Relaxed structures: Ga6Al2TeSe7

Biaxial strain was applied to Ga6Al2TeSe7 in the (10-10) plane. Positive strain is tensile. Indices refer to the conventional cell of the ordered crystal (P3m1). The atoms and the rest of the lattice relaxed, so that the only stress is the imposed one.

Ga6Al2TeSe7 (P3m1), -1% biaxial strain in the (10-10) plane, relaxed in r2SCAN+D3(BJ) (VASP):
{"group": "Cm", "cell": {"a": 6.594, "b": 3.754, "c": 32.153, "beta": 90.01}, "sites": [["Al", "2a", 0.3349, 0, 0.2104], ["Al", "2a", 0.4977, 0.5, 0.4583], ["Ga", "2a", 0.0025, 0, 0.965], ["Ga", "2a", 0.0032, 0, 0.0405], ["Ga", "2a", 0.1639, 0.5, 0.7938], ["Ga", "2a", 0.165, 0.5, 0.7187], ["Ga", "2a", 0.3353, 0, 0.2874], ["Ga", "2a", 0.4976, 0.5, 0.5353], ["Se", "2a", 0.0029, 0, 0.1761], ["Se", "2a", 0.0032, 0, 0.3234], ["Se", "2a", 0.1705, 0.5, 0.9296], ["Se", "2a", 0.1713, 0.5, 0.0761], ["Se", "2a", 0.3296, 0, 0.424], ["Se", "2a", 0.3297, 0, 0.5713], ["Se", "2a", 0.4961, 0.5, 0.8295], ["Te", "2a", 0.4966, 0.5, 0.6757]]}

Ga6Al2TeSe7 (P3m1), -1% biaxial strain in the (10-10) plane, relaxed in PBE+D3(BJ) (GPAW):
{"group": "Cm", "cell": {"a": 6.62, "b": 3.768, "c": 31.852, "beta": 90.0}, "sites": [["Al", "2a", 0.3324, 0, 0.7902], ["Al", "2a", 0.4994, 0.5, 0.5418], ["Ga", "2a", 0.0004, 0, 0.0358], ["Ga", "2a", 0.0005, 0, 0.959], ["Ga", "2a", 0.167, 0.5, 0.206], ["Ga", "2a", 0.1684, 0.5, 0.2825], ["Ga", "2a", 0.3325, 0, 0.712], ["Ga", "2a", 0.4995, 0.5, 0.4636], ["Se", "2a", 0.0005, 0, 0.8256], ["Se", "2a", 0.0007, 0, 0.6748], ["Se", "2a", 0.1686, 0.5, 0.0725], ["Se", "2a", 0.1687, 0.5, 0.922], ["Se", "2a", 0.3313, 0, 0.5772], ["Se", "2a", 0.3313, 0, 0.4263], ["Se", "2a", 0.4989, 0.5, 0.169], ["Te", "2a", 0.4999, 0.5, 0.3266]]}

Ga6Al2TeSe7 (P3m1), -0.5% biaxial strain in the (10-10) plane, relaxed in r2SCAN+D3(BJ) (VASP):
{"group": "Cm", "cell": {"a": 6.581, "b": 3.773, "c": 32.316, "beta": 90.03}, "sites": [["Al", "2a", 0.3341, 0, 0.2107], ["Al", "2a", 0.4988, 0.5, 0.4587], ["Ga", "2a", 0.0019, 0, 0.9648], ["Ga", "2a", 0.0027, 0, 0.0399], ["Ga", "2a", 0.1647, 0.5, 0.7936], ["Ga", "2a", 0.1653, 0.5, 0.7188], ["Ga", "2a", 0.3345, 0, 0.2874], ["Ga", "2a", 0.4981, 0.5, 0.5354], ["Se", "2a", 0.0014, 0, 0.1766], ["Se", "2a", 0.0018, 0, 0.3232], ["Se", "2a", 0.1692, 0.5, 0.9297], ["Se", "2a", 0.1701, 0.5, 0.0754], ["Se", "2a", 0.3309, 0, 0.5712], ["Se", "2a", 0.3313, 0, 0.4246], ["Se", "2a", 0.4975, 0.5, 0.8291], ["Te", "2a", 0.4976, 0.5, 0.6761]]}

Ga6Al2TeSe7 (P3m1), -0.5% biaxial strain in the (10-10) plane, relaxed in PBE+D3(BJ) (GPAW):
{"group": "Cm", "cell": {"a": 6.606, "b": 3.788, "c": 32.013, "beta": 90.0}, "sites": [["Al", "2a", 0.3329, 0, 0.79], ["Al", "2a", 0.4997, 0.5, 0.5416], ["Ga", "2a", 0.0002, 0, 0.0357], ["Ga", "2a", 0.0002, 0, 0.9592], ["Ga", "2a", 0.1668, 0.5, 0.2062], ["Ga", "2a", 0.1675, 0.5, 0.2824], ["Ga", "2a", 0.3329, 0, 0.7121], ["Ga", "2a", 0.4998, 0.5, 0.4637], ["Se", "2a", 0.0003, 0, 0.8252], ["Se", "2a", 0.0003, 0, 0.6751], ["Se", "2a", 0.1676, 0.5, 0.0722], ["Se", "2a", 0.1676, 0.5, 0.9224], ["Se", "2a", 0.3323, 0, 0.5768], ["Se", "2a", 0.3324, 0, 0.4267], ["Se", "2a", 0.4994, 0.5, 0.1694], ["Te", "2a", 0.5, 0.5, 0.3263]]}

Ga6Al2TeSe7 (P3m1), +0.5% biaxial strain in the (10-10) plane, relaxed in r2SCAN+D3(BJ) (VASP):
{"group": "Cm", "cell": {"a": 6.556, "b": 3.811, "c": 32.641, "beta": 90.02}, "sites": [["Al", "2a", 0.0015, 0, 0.5409], ["Al", "2a", 0.3326, 0, 0.7889], ["Ga", "2a", 0.0013, 0, 0.4648], ["Ga", "2a", 0.1676, 0.5, 0.2809], ["Ga", "2a", 0.1682, 0.5, 0.2067], ["Ga", "2a", 0.3323, 0, 0.7129], ["Ga", "2a", 0.4981, 0.5, 0.9605], ["Ga", "2a", 0.4983, 0.5, 0.0351], ["Se", "2a", 0.002, 0, 0.1717], ["Se", "2a", 0.1641, 0.5, 0.9255], ["Se", "2a", 0.1644, 0.5, 0.0697], ["Se", "2a", 0.3352, 0, 0.4295], ["Se", "2a", 0.3355, 0, 0.5746], ["Se", "2a", 0.4984, 0.5, 0.6775], ["Se", "2a", 0.4986, 0.5, 0.8226], ["Te", "2a", 0.0019, 0, 0.3231]]}

Ga6Al2TeSe7 (P3m1), +0.5% biaxial strain in the (10-10) plane, relaxed in PBE+D3(BJ) (GPAW):
{"group": "Cm", "cell": {"a": 6.581, "b": 3.826, "c": 32.335, "beta": 90.0}, "sites": [["Al", "2a", 0.1662, 0.5, 0.7897], ["Al", "2a", 0.4998, 0.5, 0.5412], ["Ga", "2a", 0.0001, 0, 0.0355], ["Ga", "2a", 0.0001, 0, 0.9596], ["Ga", "2a", 0.1663, 0.5, 0.7124], ["Ga", "2a", 0.3335, 0, 0.2065], ["Ga", "2a", 0.3342, 0, 0.2821], ["Ga", "2a", 0.4999, 0.5, 0.464], ["Se", "2a", 0.0003, 0, 0.8244], ["Se", "2a", 0.0003, 0, 0.6758], ["Se", "2a", 0.1658, 0.5, 0.576], ["Se", "2a", 0.1658, 0.5, 0.4273], ["Se", "2a", 0.3342, 0, 0.0716], ["Se", "2a", 0.3342, 0, 0.9232], ["Se", "2a", 0.4994, 0.5, 0.1701], ["Te", "2a", 0.4999, 0.5, 0.3255]]}

Ga6Al2TeSe7 (P3m1), +1% biaxial strain in the (10-10) plane, relaxed in r2SCAN+D3(BJ) (VASP):
{"group": "Cm", "cell": {"a": 6.545, "b": 3.83, "c": 32.803, "beta": 90.02}, "sites": [["Al", "2a", 0.0022, 0, 0.5413], ["Al", "2a", 0.3319, 0, 0.7893], ["Ga", "2a", 0.0017, 0, 0.4656], ["Ga", "2a", 0.1676, 0.5, 0.2803], ["Ga", "2a", 0.1684, 0.5, 0.2064], ["Ga", "2a", 0.3315, 0, 0.7135], ["Ga", "2a", 0.4982, 0.5, 0.0343], ["Ga", "2a", 0.4982, 0.5, 0.96], ["Se", "2a", 0.0028, 0, 0.1716], ["Se", "2a", 0.1635, 0.5, 0.9253], ["Se", "2a", 0.1637, 0.5, 0.0688], ["Se", "2a", 0.3363, 0, 0.4304], ["Se", "2a", 0.3369, 0, 0.5748], ["Se", "2a", 0.4969, 0.5, 0.6784], ["Se", "2a", 0.4974, 0.5, 0.8227], ["Te", "2a", 0.0028, 0, 0.3223]]}

Ga6Al2TeSe7 (P3m1), +1% biaxial strain in the (10-10) plane, relaxed in PBE+D3(BJ) (GPAW):
{"group": "Cm", "cell": {"a": 6.569, "b": 3.845, "c": 32.496, "beta": 90.0}, "sites": [["Al", "2a", 0.0003, 0, 0.459], ["Al", "2a", 0.3342, 0, 0.2105], ["Ga", "2a", 0.0001, 0, 0.536], ["Ga", "2a", 0.165, 0.5, 0.718], ["Ga", "2a", 0.1664, 0.5, 0.7933], ["Ga", "2a", 0.3341, 0, 0.2875], ["Ga", "2a", 0.4998, 0.5, 0.0402], ["Ga", "2a", 0.4999, 0.5, 0.9646], ["Se", "2a", 0.0011, 0, 0.8295], ["Se", "2a", 0.1651, 0.5, 0.0763], ["Se", "2a", 0.1651, 0.5, 0.9288], ["Se", "2a", 0.3348, 0, 0.5724], ["Se", "2a", 0.335, 0, 0.4244], ["Se", "2a", 0.4994, 0.5, 0.3239], ["Se", "2a", 0.4995, 0.5, 0.1759], ["Te", "2a", 0.0002, 0, 0.6749]]}

Ga6Al2TeSe7 (P3m1), +1% biaxial strain in the (10-10) plane, other dimensions held, relaxed in r2SCAN+D3(BJ) (VASP):
{"group": "Cm", "cell": {"a": 6.568, "b": 3.83, "c": 32.803, "beta": 90.0}, "sites": [["Al", "2a", 0.0023, 0, 0.5413], ["Al", "2a", 0.3318, 0, 0.7893], ["Ga", "2a", 0.0019, 0, 0.4656], ["Ga", "2a", 0.1679, 0.5, 0.2803], ["Ga", "2a", 0.1686, 0.5, 0.2064], ["Ga", "2a", 0.3316, 0, 0.7135], ["Ga", "2a", 0.4978, 0.5, 0.0343], ["Ga", "2a", 0.4979, 0.5, 0.96], ["Se", "2a", 0.0028, 0, 0.1716], ["Se", "2a", 0.1635, 0.5, 0.0687], ["Se", "2a", 0.1635, 0.5, 0.9253], ["Se", "2a", 0.3363, 0, 0.4305], ["Se", "2a", 0.3366, 0, 0.5747], ["Se", "2a", 0.4974, 0.5, 0.6785], ["Se", "2a", 0.4975, 0.5, 0.8226], ["Te", "2a", 0.0026, 0, 0.3222]]}

Ga6Al2TeSe7 (P3m1), +1% biaxial strain in the (10-10) plane, other dimensions held, relaxed in PBE+D3(BJ) (GPAW):
{"group": "Cm", "cell": {"a": 6.593, "b": 3.845, "c": 32.496, "beta": 90.0}, "sites": [["Al", "2a", 0.166, 0.5, 0.2105], ["Al", "2a", 0.4998, 0.5, 0.459], ["Ga", "2a", 0.0001, 0, 0.9646], ["Ga", "2a", 0.0001, 0, 0.0402], ["Ga", "2a", 0.1661, 0.5, 0.2875], ["Ga", "2a", 0.3336, 0, 0.7933], ["Ga", "2a", 0.3345, 0, 0.718], ["Ga", "2a", 0.4999, 0.5, 0.536], ["Se", "2a", 0.0004, 0, 0.176], ["Se", "2a", 0.0005, 0, 0.3238], ["Se", "2a", 0.1654, 0.5, 0.4245], ["Se", "2a", 0.1656, 0.5, 0.5723], ["Se", "2a", 0.3344, 0, 0.9288], ["Se", "2a", 0.3345, 0, 0.0763], ["Se", "2a", 0.4992, 0.5, 0.8294], ["Te", "2a", 0.4999, 0.5, 0.6749]]}
